Relaxed structures: HfSTe

In HfSTe, every Hf atom was replaced by Ti, Mo, Sn or W. Each began in the structure of HfSTe, and the atoms and the lattice relaxed within its symmetry.

HfSTe (C2/m), relaxed in r2SCAN+rVV10 (our DFT code):
{"group": "C2/m", "cell": {"a": 13.655, "b": 3.761, "c": 6.541, "beta": 91.9}, "sites": [["Hf", "2a", 0, 0, 0], ["Hf", "2d", 0, 0.5, 0.5], ["S", "4i", 0.0977, 0.5, 0.8376], ["Te", "4i", 0.1377, 0, 0.3437]]}

HfSTe (C2/m), relaxed in rVV10 (our DFT code):
{"group": "C2/m", "cell": {"a": 13.601, "b": 3.782, "c": 6.607, "beta": 90.85}, "sites": [["Hf", "2a", 0, 0, 0], ["Hf", "2d", 0, 0.5, 0.5], ["S", "4i", 0.0993, 0.5, 0.8333], ["Te", "4i", 0.1412, 0, 0.3378]]}

HfSTe (C2/m), relaxed in vdW-DF2 (VASP):
{"group": "C2/m", "cell": {"a": 14.092, "b": 3.897, "c": 6.759, "beta": 91.02}, "sites": [["Hf", "2a", 0, 0, 0], ["Hf", "2d", 0, 0.5, 0.5], ["S", "4i", 0.0937, 0.5, 0.1732], ["Te", "4i", 0.1359, 0, 0.6704]]}

HfSTe (C2/m), relaxed in LDA (SIESTA):
{"group": "C2/m", "cell": {"a": 13.218, "b": 3.646, "c": 6.393, "beta": 91.5}, "sites": [["Hf", "2a", 0, 0, 0], ["Hf", "2d", 0, 0.5, 0.5], ["S", "4i", 0.1024, 0.5, 0.8355], ["Te", "4i", 0.1436, 0, 0.3407]]}

TiSTe (C2/m), relaxed in rVV10 (our DFT code):
{"group": "C2/m", "cell": {"a": 13.518, "b": 3.518, "c": 6.263, "beta": 90.37}, "sites": [["S", "4i", 0.0974, 0.5, 0.173], ["Te", "4i", 0.141, 0, 0.67], ["Ti", "2a", 0, 0, 0], ["Ti", "2d", 0, 0.5, 0.5]]}

TiSTe (C2/m), relaxed in vdW-DF2 (VASP):
{"group": "C2/m", "cell": {"a": 13.999, "b": 3.634, "c": 6.44, "beta": 92.72}, "sites": [["S", "4i", 0.0922, 0.5, 0.1814], ["Te", "4i", 0.1364, 0, 0.6812], ["Ti", "2a", 0, 0, 0], ["Ti", "2d", 0, 0.5, 0.5]]}

TiSTe (C2/m), relaxed in LDA (SIESTA):
{"group": "C2/m", "cell": {"a": 13.149, "b": 3.411, "c": 6.035, "beta": 90.32}, "sites": [["S", "4i", 0.1009, 0.5, 0.8298], ["Te", "4i", 0.1439, 0, 0.3339], ["Ti", "2a", 0, 0, 0], ["Ti", "2d", 0, 0.5, 0.5]]}

MoSTe (C2/m), unstable to distortion according to a learned potential, relaxed in r2SCAN+rVV10 (our DFT code):
{"group": "C2/m", "cell": {"a": 13.89, "b": 3.305, "c": 5.705, "beta": 93.49}, "sites": [["Mo", "2a", 0, 0, 0], ["Mo", "2d", 0, 0.5, 0.5], ["S", "4i", 0.1085, 0.5, 0.8507], ["Te", "4i", 0.1414, 0, 0.3528]]}

MoSTe (C2/m), unstable to distortion according to a learned potential, relaxed in rVV10 (our DFT code):
{"group": "C2/m", "cell": {"a": 13.955, "b": 3.355, "c": 5.778, "beta": 92.72}, "sites": [["Mo", "2a", 0, 0, 0], ["Mo", "2d", 0, 0.5, 0.5], ["S", "4i", 0.1092, 0.5, 0.847], ["Te", "4i", 0.1437, 0, 0.3482]]}

SnSTe (C2/m), relaxed in r2SCAN+rVV10 (our DFT code):
{"group": "C2/m", "cell": {"a": 13.357, "b": 3.873, "c": 6.71, "beta": 95.36}, "sites": [["S", "4i", 0.1038, 0.5, 0.85], ["Sn", "2a", 0, 0, 0], ["Sn", "2d", 0, 0.5, 0.5], ["Te", "4i", 0.1387, 0, 0.3568]]}

SnSTe (C2/m), relaxed in rVV10 (our DFT code):
{"group": "C2/m", "cell": {"a": 13.034, "b": 3.905, "c": 6.939, "beta": 95.41}, "sites": [["S", "4i", 0.109, 0.5, 0.8512], ["Sn", "2a", 0, 0, 0], ["Sn", "2d", 0, 0.5, 0.5], ["Te", "4i", 0.1476, 0, 0.3515]]}

WSTe (C2/m), unstable to distortion according to a learned potential, relaxed in r2SCAN+rVV10 (our DFT code):
{"group": "C2/m", "cell": {"a": 13.909, "b": 3.311, "c": 5.712, "beta": 93.3}, "sites": [["S", "4i", 0.1077, 0.5, 0.8496], ["Te", "4i", 0.1413, 0, 0.3518], ["W", "2a", 0, 0, 0], ["W", "2d", 0, 0.5, 0.5]]}

WSTe (C2/m), unstable to distortion according to a learned potential, relaxed in rVV10 (our DFT code):
{"group": "C2/m", "cell": {"a": 13.993, "b": 3.36, "c": 5.784, "beta": 92.4}, "sites": [["S", "4i", 0.1086, 0.5, 0.8455], ["Te", "4i", 0.1436, 0, 0.3464], ["W", "2a", 0, 0, 0], ["W", "2d", 0, 0.5, 0.5]]}

MoSTe (C2/m), held on the lattice of HfSTe, spin-polarized, relaxed in r2SCAN+rVV10 (our DFT code):
{"group": "C2/m", "cell": {"a": 13.653, "b": 3.761, "c": 6.541, "beta": 91.89}, "sites": [["Mo", "2a", 0, 0, 0], ["Mo", "2d", 0, 0.5, 0.5], ["S", "4i", 0.088, 0.5, 0.8342], ["Te", "4i", 0.13, 0, 0.3438]]}

MoSTe (C2/m), held on the lattice of HfSTe, spin-polarized, relaxed in rVV10 (our DFT code):
{"group": "C2/m", "cell": {"a": 13.601, "b": 3.782, "c": 6.606, "beta": 90.85}, "sites": [["Mo", "2a", 0, 0, 0], ["Mo", "2d", 0, 0.5, 0.5], ["S", "4i", 0.0895, 0.5, 0.8308], ["Te", "4i", 0.1336, 0, 0.3376]]}
